Relaxed structures: CoPt2Ni2

Films of CoPt2Ni2 with (010) faces were cut to different thicknesses. Each has the bulk's composition, and bare surfaces. Indices refer to the conventional cell of the ordered crystal (Imm2). The in-plane lattice was held at the bulk's, and all atoms relaxed.

The (010) surface of CoPt2Ni2 (Imm2), 3.6 Å film, spin-polarized, relaxed in PBEsol (Quantum ESPRESSO):
10
Lattice="13.1693 0 0 0 2.6343 0 0 0 14.8006" pbc="T T F"
Pt 3.289 1.317 5.749
Ni 7.303 1.317 6.035
Pt 5.328 0 6.822
Ni 1.033 1.317 6.836
Co 9.385 1.317 6.997
Co 2.801 0 7.804
Ni 7.617 0 7.965
Pt 11.913 1.317 7.978
Ni 0.718 0 8.766
Pt 9.874 0 9.052

The (010) surface of CoPt2Ni2 (Imm2), 5.4 Å film, spin-polarized, relaxed in PBEsol (Quantum ESPRESSO):
15
Lattice="13.1693 0 0 0 2.6343 0 0 0 16.6011" pbc="T T F"
Pt 3.816 1.317 6.506
Pt 11.955 1.317 6.462
Ni 6.739 1.317 6.628
Co 9.105 1.317 6.605
Ni 1.306 1.317 6.666
Ni 0.061 0 8.301
Co 2.515 0 8.301
Pt 5.361 0 8.301
Ni 7.949 0 8.301
Pt 10.458 0 8.301
Ni 1.306 1.317 9.935
Ni 6.739 1.317 9.973
Co 9.105 1.317 9.996
Pt 3.816 1.317 10.096
Pt 11.955 1.317 10.14

The (010) surface of CoPt2Ni2 (Imm2), 7.2 Å film, spin-polarized, relaxed in PBEsol (Quantum ESPRESSO):
20
Lattice="13.1693 0 0 0 2.6343 0 0 0 18.4017" pbc="T T F"
Pt 3.69 1.317 6.441
Ni 6.938 1.317 6.529
Pt 11.89 1.317 6.557
Ni 1.204 1.317 6.671
Co 9.22 1.317 6.689
Pt 5.418 0 8.045
Co 2.461 0 8.239
Ni 0.024 0 8.379
Ni 7.951 0 8.35
Pt 10.467 0 8.449
Pt 3.882 1.317 9.953
Ni 6.609 1.317 10.023
Ni 1.366 1.317 10.051
Co 9.046 1.317 10.163
Pt 12.003 1.317 10.357
Co 2.635 0 11.713
Ni 7.788 0 11.731
Pt 5.306 0 11.845
Ni 0.353 0 11.873
Pt 10.275 0 11.96
